Relaxed structures: InB3N4

Biaxial strain was applied to InB3N4 in the (111) plane. Positive strain is tensile. The atoms and the rest of the lattice relaxed, so that the only stress is the imposed one.

InB3N4 (P-43m), relaxed in SCAN (VASP):
{"group": "P-43m", "cell": {"a": 4.006}, "sites": [["B", "3c", 0, 0.5, 0.5], ["In", "1a", 0, 0, 0], ["N", "4e", 0.2835, 0.2835, 0.2835]]}

InB3N4 (P-43m), -1% biaxial strain in the (111) plane, relaxed in r2SCAN (VASP):
{"group": "R3m", "cell": {"a": 5.617, "c": 7.005}, "sites": [["B", "9b", 0.1676, 0.3353, 0.3317], ["In", "3a", 0, 0, 0.0044], ["N", "3a", 0, 0, 0.2847], ["N", "9b", 0.0441, 0.522, 0.2387]]}

InB3N4 (P-43m), -1% biaxial strain in the (111) plane, relaxed in PBEsol (Quantum ESPRESSO):
{"group": "R3m", "cell": {"a": 5.592, "c": 6.969}, "sites": [["B", "9b", 0.1674, 0.3348, 0.332], ["In", "3a", 0, 0, 0.0043], ["N", "3a", 0, 0, 0.2849], ["N", "9b", 0.0443, 0.5221, 0.2382]]}

InB3N4 (P-43m), -1% biaxial strain in the (111) plane, relaxed in SCAN (VASP):
{"group": "R3m", "cell": {"a": 5.608, "c": 6.993}, "sites": [["B", "9b", 0.1676, 0.3352, 0.3317], ["In", "3a", 0, 0, 0.0044], ["N", "3a", 0, 0, 0.2848], ["N", "9b", 0.0443, 0.5221, 0.2386]]}

InB3N4 (P-43m), +1% biaxial strain in the (111) plane, relaxed in r2SCAN (VASP):
{"group": "R3m", "cell": {"a": 5.73, "c": 6.901}, "sites": [["B", "9b", 0.1676, 0.3352, 0.3319], ["In", "3a", 0, 0, 0.004], ["N", "3a", 0, 0, 0.7177], ["N", "9b", 0.189, 0.3781, 0.0942]]}

InB3N4 (P-43m), +1% biaxial strain in the (111) plane, relaxed in PBEsol (Quantum ESPRESSO):
{"group": "R3m", "cell": {"a": 5.705, "c": 6.873}, "sites": [["B", "9b", 0.1674, 0.3348, 0.3322], ["In", "3a", 0, 0, 0.0039], ["N", "3a", 0, 0, 0.7174], ["N", "9b", 0.1893, 0.3786, 0.0941]]}

InB3N4 (P-43m), +1% biaxial strain in the (111) plane, relaxed in SCAN (VASP):
{"group": "R3m", "cell": {"a": 5.722, "c": 6.884}, "sites": [["B", "9b", 0.1677, 0.3354, 0.3317], ["In", "3a", 0, 0, 0.0049], ["N", "3a", 0, 0, 0.7179], ["N", "9b", 0.1893, 0.3785, 0.094]]}

InB3N4 (P-43m), +2% biaxial strain in the (111) plane, relaxed in r2SCAN (VASP):
{"group": "R3m", "cell": {"a": 5.787, "c": 6.859}, "sites": [["B", "9b", 0.1686, 0.3371, 0.3305], ["In", "3a", 0, 0, 0.0076], ["N", "3a", 0, 0, 0.7187], ["N", "9b", 0.189, 0.378, 0.0941]]}

InB3N4 (P-43m), +2% biaxial strain in the (111) plane, relaxed in PBEsol (Quantum ESPRESSO):
{"group": "R3m", "cell": {"a": 5.762, "c": 6.834}, "sites": [["B", "9b", 0.1681, 0.3362, 0.3311], ["In", "3a", 0, 0, 0.0074], ["N", "3a", 0, 0, 0.7184], ["N", "9b", 0.1893, 0.3786, 0.0936]]}

InB3N4 (P-43m), +2% biaxial strain in the (111) plane, relaxed in SCAN (VASP):
{"group": "R3m", "cell": {"a": 5.778, "c": 6.852}, "sites": [["B", "9b", 0.1685, 0.3369, 0.3306], ["In", "3a", 0, 0, 0.0073], ["N", "3a", 0, 0, 0.7184], ["N", "9b", 0.1891, 0.3781, 0.0942]]}

InB3N4 (P-43m), +2% biaxial strain in the (111) plane, other dimensions held, relaxed in r2SCAN (VASP):
{"group": "R3m", "cell": {"a": 5.787, "c": 6.949}, "sites": [["B", "9b", 0.168, 0.336, 0.3313], ["In", "3a", 0, 0, 0.0044], ["N", "3a", 0, 0, 0.7182], ["N", "9b", 0.1887, 0.3773, 0.0945]]}

InB3N4 (P-43m), +2% biaxial strain in the (111) plane, other dimensions held, relaxed in PBEsol (Quantum ESPRESSO):
{"group": "R3m", "cell": {"a": 5.762, "c": 6.918}, "sites": [["B", "9b", 0.1677, 0.3354, 0.3317], ["In", "3a", 0, 0, 0.0045], ["N", "3a", 0, 0, 0.7179], ["N", "9b", 0.189, 0.3779, 0.0942]]}

InB3N4 (P-43m), +2% biaxial strain in the (111) plane, other dimensions held, relaxed in SCAN (VASP):
{"group": "R3m", "cell": {"a": 5.778, "c": 6.938}, "sites": [["B", "9b", 0.168, 0.3361, 0.3312], ["In", "3a", 0, 0, 0.0052], ["N", "3a", 0, 0, 0.7183], ["N", "9b", 0.1888, 0.3777, 0.0943]]}
